Computed properties of Au3Ag2Sn3 (P63/mcm)

The starting structure is a calculated one from the Alexandria database (agm005576793).

Method
Structure relaxed by PBEsol in a DFT program. Also run on that structure: the hybrid HSE06. Relaxed separately: the machine-learned potential PET-MAD-S 1.6 and r2SCAN.

Computing times, on virtual CPUs of a shared AMD EPYC server
Method | k-points | One run
PBEsol | 5×5×6 | 83 s on 1 CPU
r2SCAN | 5×5×6 | 68 s on 1 CPU
HSE06 | 5×5×6 | 49 s on 16 CPUs
HISS | 5×5×6 | 53 s on 16 CPUs
PET-MAD-S 1.6 | n/a | under 1 s on 1 CPU
One run is the wall time to compute the 16-atom cell from scratch, at fixed geometry with those k-points, plus any analysis of its bands, orbitals and charges, which differs between methods.

HSE06 tends to make a metal's bands too wide and its moments too large, so a GGA is often nearer to measurement. The density of states is a broadened average over interpolated bands, and can be 20% or more from the value at the Fermi level itself.

Structure
The crystal is hexagonal (P63/mcm). Its primitive cell in extended XYZ format, in Å:
16
Lattice="8.2018 0 0 -4.1009 7.103 0 0 0 5.7065" pbc="T T T"
Ag 0 4.735 0
Ag 4.101 2.368 0
Ag 4.101 2.368 2.853
Ag 0 4.735 2.853
Sn 5.896 0 1.427
Sn 2.306 0 4.28
Sn 2.948 5.106 4.28
Sn 1.153 1.997 1.427
Sn -2.948 5.106 1.427
Sn -1.153 1.997 4.28
Au 3.122 0 1.427
Au 5.08 0 4.28
Au 1.561 2.704 4.28
Au 2.54 4.399 1.427
Au -1.561 2.704 1.427
Au -2.54 4.399 4.28

Stability
At 0 K, PBEsol finds a vibration that is very soft or unstable.

Properties
Property | Method and value
Formation energy (eV/atom) | PBEsol gives −0.107, PET-MAD-S 1.6 gives −0.031, r2SCAN gives −0.040
Volume per atom (Å³) | PBEsol gives 20.78, PET-MAD-S 1.6 gives 21.67, r2SCAN gives 21.64
Density of states within 0.4 eV of E_F (states/eV per atom) | PBEsol gives 0.33, HSE06 gives 0.28, r2SCAN gives 0.33
Highest phonon at Γ (cm⁻¹) | PBEsol gives 162, PET-MAD-S 1.6 gives 149, r2SCAN gives 150

It has no band gap in PBEsol. It has none in HSE06 or HISS either.